Trigonal NbV5C3 from first principles

This crystal was derived from Nb2C (P-3m1) by replacing 83.3% of the Nb by Hf in an ordered pattern, then replacing Hf by V.

Method
r2SCAN: meta-GGA DFT (our DFT code), gave the structure
HSE06: hybrid DFT (our DFT code), relaxed for itself
PBEsol: plane-wave DFT (our DFT code), relaxed for itself
PET-OMAD-S: machine-learned potential, relaxed for itself

Computing times, on virtual CPUs of a shared AMD EPYC server
Method | k-points | One run
r2SCAN (our DFT code) | 6×7×7 | 53 s on 1 CPU
r2SCAN (VASP) | 6×7×7 | not given
PBEsol (our DFT code) | 6×7×7 | 36 s on 1 CPU
r2SCAN+D3(BJ)+SOC (our DFT code) | 6×7×7 | 2.1 min on 1 CPU
SCAN+rVV10 (VASP) | 6×7×7 | not given
HSE06 (our DFT code) | 6×7×7 | 88 s on 4 CPUs
PET-OMAD-S | n/a | under 1 s on 1 CPU
One run is the wall time to compute the 9-atom cell from scratch, at fixed geometry with those k-points, plus any analysis of its bands, orbitals and charges, which differs between methods.

The formation energy's elemental references include diamond-cubic C. HSE06 tends to make a metal's bands too wide and its moments too large, so a GGA is often nearer to measurement. The density of states is a broadened average over interpolated bands, and can be 20% or more from the value at the Fermi level itself.

Structure
The crystal is trigonal (P31m). Its primitive cell in fractional coordinates:
a, b, c = 4.6, 5.067, 5.067 Å; α, β, γ = 60°, 90°, 90°
C 0.006 0.0045 0
C 0.006 0.3289 0.3378
C 0.006 0.6667 0.6622
V 0.2494 0.3296 0
V 0.2494 0.6667 0.3371
V 0.2494 0.0038 0.6629
V 0.7522 0.3333 0.6667
V 0.7522 0 0.3333
Nb 0.7295 0.6667 0

Stability
At 0 K, PBEsol finds no imaginary vibration at the zone centre.

Properties
Property | r2SCAN | HSE06 | PBEsol | PET-OMAD-S
Formation energy (eV/atom) | −0.565 | −0.606 | −0.504 | −0.525
Volume per atom (Å³) | 11.36 | 11.10 | 11.16 | 11.13
Bulk modulus (GPa) | n/a | n/a | 231 | 211
Density of states at E_F (states/eV per atom) | 0.42 | 0.31 | 0.55 | n/a
Shear modulus (GPa) | n/a | n/a | 81 | 86
Debye temperature from elasticity (K) | n/a | n/a | 534 | 548
Highest phonon at Γ (cm⁻¹) | n/a | n/a | 749 | 737

It has no band gap in r2SCAN, and the states at the Fermi level are mainly V d. It has none in HSE06 either.